Relaxed structures: Na4Br3Cl

In Na4Br3Cl, every Na atom was replaced by Li, K, Rb or Ag. Each began in the structure of Na4Br3Cl, and the atoms and the lattice relaxed within its symmetry.

K4Br3Cl (Pm-3m), relaxed in PBE (Quantum ESPRESSO):
{"group": "Pm-3m", "cell": {"a": 6.63}, "sites": [["Br", "3c", 0, 0.5, 0.5], ["Cl", "1a", 0, 0, 0], ["K", "1b", 0.5, 0.5, 0.5], ["K", "3d", 0, 0, 0.5]]}

Ag4Br3Cl (Pm-3m), held on the lattice of Na4Br3Cl, relaxed in PBE (Quantum ESPRESSO):
{"group": "Pm-3m", "cell": {"a": 5.965}, "sites": [["Ag", "1b", 0.5, 0.5, 0.5], ["Ag", "3d", 0, 0, 0.5], ["Br", "3c", 0, 0.5, 0.5], ["Cl", "1a", 0, 0, 0]]}
